Computed properties of PtPdNi5 (Imm2)

This crystal was derived from CoPdNi5 (Imm2; itself made from Ni by substitution) by replacing Co by Pt.

How was it computed?
Structure relaxed by PBEsol in the program VASP. Also run on that structure: r2SCAN (VASP) and OFR2 (VASP). Relaxed separately: the machine-learned potential PET-OMat-S.

Computing times, on virtual CPUs of a shared Intel Xeon server
Method | k-points | One run
PBEsol (VASP) | 14×14×14 | 4.1 min on 16 CPUs
r2SCAN (VASP) | 14×14×14 | 14 min on 16 CPUs
OFR2 (VASP) | 14×14×14 | 4.3 min on 16 CPUs
PET-OMat-S | n/a | under 1 s on 1 CPU
One run is the wall time to compute the 7-atom cell from scratch, at fixed geometry with those k-points, plus any analysis of its bands, orbitals and charges, which differs between methods.

OFR2 is an orbital-free form of r2SCAN, made for metals, which takes the density's Laplacian in place of the kinetic energy density. The density of states is a broadened average over interpolated bands, and can be 20% or more from the value at the Fermi level itself. Bulk PtPdNi5 was computed with parallel spins. At its relaxed geometry under PBEsol, one antiparallel start ends about 45 meV per magnetic atom higher, and no other order was tried.

Where are the atoms?
The crystal is orthorhombic (Imm2). Its primitive cell in extended XYZ format, in Å:
7
Lattice="-2.6003 0 0 0 3.4722 0 1.3002 -1.7361 -9.1555" pbc="T T T"
Pt -1.3 1.736 -3.761
Ni -1.3 1.736 -9.151
Ni -1.3 1.736 -1.195
Ni 0 0 -2.406
Ni -1.3 1.736 -6.763
Ni 0 0 -7.958
Pd 0 0 -5.388

What does the calculation predict?
Property | Method and value
Formation energy (eV/atom) | PBEsol gives 0.022, PET-OMat-S gives 0.011
Spin moment per atom (μB) | PBEsol gives 0.56, r2SCAN gives 0.64, OFR2 gives 0.59
Volume per atom (Å³) | PBEsol gives 11.81, PET-OMat-S gives 12.26
Bulk modulus (GPa) | PET-OMat-S gives 198
Density of states at E_F (states/eV per atom) | PBEsol gives 1.61, r2SCAN gives 1.14, OFR2 gives 1.37

It has no band gap in PBEsol, and the states at the Fermi level are mainly Ni d.

What is known of its stability?
At 0 K, PET-OMat-S finds no imaginary vibration in a supercell of 56 atoms. In PBEsol it is unstable against its elements.